Relaxed structures: AgBr3

In AgBr3, every Br atom was replaced by Cl or I. Each began in the structure of AgBr3, and the atoms and the lattice relaxed within its symmetry.

AgBr3 (R-3m), relaxed in AM05 (Quantum ESPRESSO):
{"group": "R-3m", "cell": {"a": 4.267, "c": 23.766}, "sites": [["Ag", "3a", 0, 0, 0], ["Br", "3b", 0, 0, 0.5], ["Br", "6c", 0, 0, 0.3922]]}

AgBr3 (R-3m), relaxed in MS0 (VASP):
{"group": "R-3m", "cell": {"a": 4.275, "c": 24.208}, "sites": [["Ag", "3a", 0, 0, 0], ["Br", "3b", 0, 0, 0.5], ["Br", "6c", 0, 0, 0.3941]]}

AgBr3 (R-3m), relaxed in LAK (VASP):
{"group": "R-3m", "cell": {"a": 4.309, "c": 24.571}, "sites": [["Ag", "3a", 0, 0, 0], ["Br", "3b", 0, 0, 0.5], ["Br", "6c", 0, 0, 0.3952]]}

AgBr3 (R-3m), relaxed in PBEsol0 (VASP):
{"group": "R-3m", "cell": {"a": 4.223, "c": 23.658}, "sites": [["Ag", "3a", 0, 0, 0], ["Br", "3b", 0, 0, 0.5], ["Br", "6c", 0, 0, 0.3936]]}

AgBr3 (R-3m), relaxed in optB88-vdW (SIESTA):
{"group": "R-3m", "cell": {"a": 4.181, "c": 24.903}, "sites": [["Ag", "3a", 0, 0, 0], ["Br", "3b", 0, 0, 0.5], ["Br", "6c", 0, 0, 0.3943]]}

AgCl3 (R-3m), unstable to distortion according to a learned potential, relaxed in r2SCAN (VASP):
{"group": "R-3m", "cell": {"a": 4.034, "c": 22.305}, "sites": [["Ag", "3a", 0, 0, 0], ["Cl", "3b", 0, 0, 0.5], ["Cl", "6c", 0, 0, 0.3966]]}

AgCl3 (R-3m), unstable to distortion according to a learned potential, relaxed in PBEsol (VASP):
{"group": "R-3m", "cell": {"a": 3.998, "c": 21.948}, "sites": [["Ag", "3a", 0, 0, 0], ["Cl", "3b", 0, 0, 0.5], ["Cl", "6c", 0, 0, 0.3954]]}

AgCl3 (R-3m), unstable to distortion according to a learned potential, relaxed in AM05 (Quantum ESPRESSO):
{"group": "R-3m", "cell": {"a": 4.089, "c": 21.809}, "sites": [["Ag", "3a", 0, 0, 0], ["Cl", "3b", 0, 0, 0.5], ["Cl", "6c", 0, 0, 0.3947]]}

AgCl3 (R-3m), unstable to distortion according to a learned potential, relaxed in MS0 (VASP):
{"group": "R-3m", "cell": {"a": 4.101, "c": 22.242}, "sites": [["Ag", "3a", 0, 0, 0], ["Cl", "3b", 0, 0, 0.5], ["Cl", "6c", 0, 0, 0.3965]]}

AgCl3 (R-3m), unstable to distortion according to a learned potential, relaxed in LAK (VASP):
{"group": "R-3m", "cell": {"a": 4.099, "c": 22.531}, "sites": [["Ag", "3a", 0, 0, 0], ["Cl", "3b", 0, 0, 0.5], ["Cl", "6c", 0, 0, 0.3979]]}

AgCl3 (R-3m), unstable to distortion according to a learned potential, relaxed in PBEsol0 (VASP):
{"group": "R-3m", "cell": {"a": 4.061, "c": 21.661}, "sites": [["Ag", "3a", 0, 0, 0], ["Cl", "3b", 0, 0, 0.5], ["Cl", "6c", 0, 0, 0.396]]}

AgCl3 (R-3m), unstable to distortion according to a learned potential, relaxed in optB88-vdW (SIESTA):
{"group": "R-3m", "cell": {"a": 3.977, "c": 23.036}, "sites": [["Ag", "3a", 0, 0, 0], ["Cl", "3b", 0, 0, 0.5], ["Cl", "6c", 0, 0, 0.3973]]}

AgI3 (R-3m), relaxed in r2SCAN (VASP):
{"group": "R-3m", "cell": {"a": 4.512, "c": 27.05}, "sites": [["Ag", "3a", 0, 0, 0], ["I", "3b", 0, 0, 0.5], ["I", "6c", 0, 0, 0.3912]]}

AgI3 (R-3m), relaxed in PBEsol (VASP):
{"group": "R-3m", "cell": {"a": 4.423, "c": 26.648}, "sites": [["Ag", "3a", 0, 0, 0], ["I", "3b", 0, 0, 0.5], ["I", "6c", 0, 0, 0.3903]]}

AgI3 (R-3m), relaxed in AM05 (Quantum ESPRESSO):
{"group": "R-3m", "cell": {"a": 4.514, "c": 26.603}, "sites": [["Ag", "3a", 0, 0, 0], ["I", "3b", 0, 0, 0.5], ["I", "6c", 0, 0, 0.3897]]}

AgI3 (R-3m), relaxed in MS0 (VASP):
{"group": "R-3m", "cell": {"a": 4.523, "c": 26.88}, "sites": [["Ag", "3a", 0, 0, 0], ["I", "3b", 0, 0, 0.5], ["I", "6c", 0, 0, 0.3912]]}

AgI3 (R-3m), relaxed in LAK (VASP):
{"group": "R-3m", "cell": {"a": 4.61, "c": 27.497}, "sites": [["Ag", "3a", 0, 0, 0], ["I", "3b", 0, 0, 0.5], ["I", "6c", 0, 0, 0.3925]]}

AgI3 (R-3m), relaxed in PBEsol0 (VASP):
{"group": "R-3m", "cell": {"a": 4.453, "c": 26.506}, "sites": [["Ag", "3a", 0, 0, 0], ["I", "3b", 0, 0, 0.5], ["I", "6c", 0, 0, 0.3911]]}

AgI3 (R-3m), relaxed in optB88-vdW (SIESTA):
{"group": "R-3m", "cell": {"a": 4.449, "c": 27.758}, "sites": [["Ag", "3a", 0, 0, 0], ["I", "3b", 0, 0, 0.5], ["I", "6c", 0, 0, 0.3913]]}
